Na2NiPd2Se4 (Fmmm)

This crystal was modelled from Cs2Pd3Se4 (Fmmm) by replacing Cs by Na, then replacing 33.3% of the Pd by Ni in an ordered pattern.

We optimised the atoms and lattice with plane-wave r2SCAN in our DFT code, keeping the symmetry. For comparison we relaxed it with the hybrid HSE06 (VASP), PBEsol (our DFT code) and the machine-learned potential MACE-MPA-0.

Computing times, on virtual CPUs of a shared AMD EPYC server
Method | k-points | One run
r2SCAN (our DFT code) | 6×6×6 | 84 s on 1 CPU
r2SCAN (GPAW) | 6×6×6 | not given
PBEsol (our DFT code) | 6×6×6 | 78 s on 1 CPU
r2SCAN+rVV10 (our DFT code) | 6×6×6 | 83 s on 1 CPU
PBE0 (VASP) | 3×3×3 | not given
HSE06 (VASP) | 3×3×3 | not given
MACE-MPA-0 | n/a | under 1 s on 1 CPU
One run is the wall time to compute the 9-atom cell from scratch, at fixed geometry with those k-points, plus any analysis of its bands, orbitals and charges, which differs between methods. Semilocal runs correct the energies, forces and stresses of PBE0 (VASP) and HSE06 (VASP) for a coarse k-mesh, and a single run's time leaves them out.

The properties listed below are for a state with no moment on Ni. The HSE06 k-mesh is coarse, which can put its gap about 0.05 eV off.

{"space_group": "Fmmm (No. 69)", "abc_angstrom": [5.978, 11.121, 12.09], "angles": [90, 90, 90], "sites": [["Se", "16m", 0, 0.1496, 0.1332], ["Ni", "4a", 0, 0, 0], ["Pd", "8e", 0.25, 0.25, 0], ["Na", "8i", 0, 0, 0.3541]]}

Property | r2SCAN | HSE06 | PBEsol | MACE-MPA-0
Band gap (eV) | 0.30 | 0.90 | 0.00 | n/a
Formation energy (eV/atom) | −0.649 | −0.747 | −0.554 | −0.562
Volume per atom (Å³) | 22.33 | 22.73 | 21.46 | 22.37
Harmonic-mean electron mass (m_e) | 0.408 | 0.376 | n/a | n/a
Harmonic-mean hole mass (m_e) | n/a | 0.89 | n/a | n/a

In r2SCAN the gap is indirect. PBE0 typically makes a semiconductor's gap 0.5 eV too wide. The hybrid PBE0 in the program VASP disagrees on the band gap, giving 1.51 eV.

At 0 K, r2SCAN finds a vibration that is very soft or unstable.